Computed properties of RuPd3Ir2Si3 (Amm2)

This crystal was derived from RuPd3Ni2Si3 (Amm2; itself made from PdNiSi by substitution) by replacing Ni by Ir.

r2SCAN: meta-GGA DFT (our DFT code), gave the structure
PBEsol: plane-wave DFT (our DFT code), relaxed for itself
PBEsol+SOC: plane-wave DFT (VASP), at the r2SCAN geometry
PET-OMat-S: machine-learned potential, relaxed for itself

Computing times, on virtual CPUs of a shared AMD EPYC server
Method | k-points | One run
r2SCAN (our DFT code) | 8×6×6 | 90 s on 1 CPU
PBEsol (our DFT code) | 8×6×6 | 58 s on 1 CPU
PBEsol+SOC (VASP) | 8×6×6 | not given
LAK (VASP) | 8×6×6 | not given
PET-OMat-S | n/a | under 1 s on 1 CPU
One run is the wall time to compute the 9-atom cell from scratch, at fixed geometry with those k-points, plus any analysis of its bands, orbitals and charges, which differs between methods.

The density of states is a broadened average over interpolated bands, and can be 20% or more from the value at the Fermi level itself.

data_RuPd3Ir2Si3
_symmetry_space_group_name_H-M 'Amm2'
_symmetry_Int_Tables_number 38
_cell_length_a 3.719
_cell_length_b 10.942
_cell_length_c 6.228
_cell_angle_alpha 90
_cell_angle_beta 90
_cell_angle_gamma 90
loop_
_atom_site_label
_atom_site_fract_x
_atom_site_fract_y
_atom_site_fract_z
Si1 0 0.1655 0.4965
Si2 0.5 0 0.9954
Ir1 0 0.3669 0.3669
Ru1 0 0 0.2537
Pd1 0.5 0.1918 0.2145
Pd2 0.5 0 0.595

Property | r2SCAN | PBEsol | PBEsol+SOC | PET-OMat-S
Formation energy (eV/atom) | −0.509 | −0.532 | n/a | −0.517
Volume per atom (Å³) | 14.08 | 13.87 | n/a | 14.36
Bulk modulus (GPa) | 222 | 234 | n/a | 208
Density of states at E_F (states/eV per atom) | 0.51 | 0.58 | 0.60 | n/a
Shear modulus (GPa) | 67 | 69 | n/a | 48
Debye temperature from elasticity (K) | 333 | 338 | n/a | 285
Highest phonon at Γ (cm⁻¹) | n/a | 406 | n/a | 378

It has no band gap in r2SCAN, and the states at the Fermi level are mainly Ir d, Pd d and Ru d.

At 0 K, PBEsol finds no imaginary vibration at the zone centre, though PET-OMat-S finds it unstable, with imaginary vibration in a supercell of 72 atoms (down to 35i cm⁻¹).